Relaxed structures: Au4Cu3

In Au4Cu3, every Cu atom was replaced by Co, Ni, Pd or Ag. Each began in the structure of Au4Cu3, and the atoms and the lattice relaxed within its symmetry.

Au4Cu3 (I4/mmm), relaxed in HSE06:
{"group": "I4/mmm", "cell": {"a": 2.969, "c": 24.17}, "sites": [["Au", "4e", 0, 0, 0.1534], ["Au", "4e", 0, 0, 0.4309], ["Cu", "2a", 0, 0, 0], ["Cu", "4e", 0, 0, 0.2784]]}

Au4Co3 (I4/mmm), spin-polarized, relaxed in r2SCAN (doubtful: it relaxed to a cell whose proportions differ from the given one's by over 8%):
{"group": "I4/mmm", "cell": {"a": 2.879, "c": 25.245}, "sites": [["Au", "4e", 0, 0, 0.1554], ["Au", "4e", 0, 0, 0.43], ["Co", "2a", 0, 0, 0], ["Co", "4e", 0, 0, 0.2733]]}

Au4Ni3 (I4/mmm), spin-polarized, relaxed in PBEsol:
{"group": "I4/mmm", "cell": {"a": 2.823, "c": 24.881}, "sites": [["Au", "4e", 0, 0, 0.1544], ["Au", "4e", 0, 0, 0.4312], ["Ni", "2a", 0, 0, 0], ["Ni", "4e", 0, 0, 0.2758]]}

Au4Pd3 (I4/mmm), relaxed in r2SCAN:
{"group": "I4/mmm", "cell": {"a": 2.86, "c": 28.038}, "sites": [["Au", "4e", 0, 0, 0.1458], ["Au", "4e", 0, 0, 0.4297], ["Pd", "2a", 0, 0, 0], ["Pd", "4e", 0, 0, 0.2836]]}

Au4Pd3 (I4/mmm), relaxed in HSE06:
{"group": "I4/mmm", "cell": {"a": 2.884, "c": 27.62}, "sites": [["Au", "4e", 0, 0, 0.1457], ["Au", "4e", 0, 0, 0.4296], ["Pd", "2a", 0, 0, 0], ["Pd", "4e", 0, 0, 0.2838]]}

Au4Ag3 (I4/mmm), relaxed in HSE06:
{"group": "I4/mmm", "cell": {"a": 2.924, "c": 28.829}, "sites": [["Ag", "2a", 0, 0, 0], ["Ag", "4e", 0, 0, 0.286], ["Au", "4e", 0, 0, 0.1429], ["Au", "4e", 0, 0, 0.4287]]}

Au4Pd3 (I4/mmm), held on the lattice of Au4Cu3, relaxed in PBEsol:
{"group": "I4/mmm", "cell": {"a": 2.917, "c": 24.015}, "sites": [["Au", "4e", 0, 0, 0.1459], ["Au", "4e", 0, 0, 0.429], ["Pd", "2a", 0, 0, 0], ["Pd", "4e", 0, 0, 0.2834]]}

Au4Pd3 (I4/mmm), held on the lattice of Au4Cu3, relaxed in r2SCAN:
{"group": "I4/mmm", "cell": {"a": 2.948, "c": 24.096}, "sites": [["Au", "4e", 0, 0, 0.146], ["Au", "4e", 0, 0, 0.4291], ["Pd", "2a", 0, 0, 0], ["Pd", "4e", 0, 0, 0.2833]]}

Au4Pd3 (I4/mmm), held on the lattice of Au4Cu3, relaxed in HSE06:
{"group": "I4/mmm", "cell": {"a": 2.968, "c": 24.173}, "sites": [["Au", "4e", 0, 0, 0.146], ["Au", "4e", 0, 0, 0.429], ["Pd", "2a", 0, 0, 0], ["Pd", "4e", 0, 0, 0.2835]]}
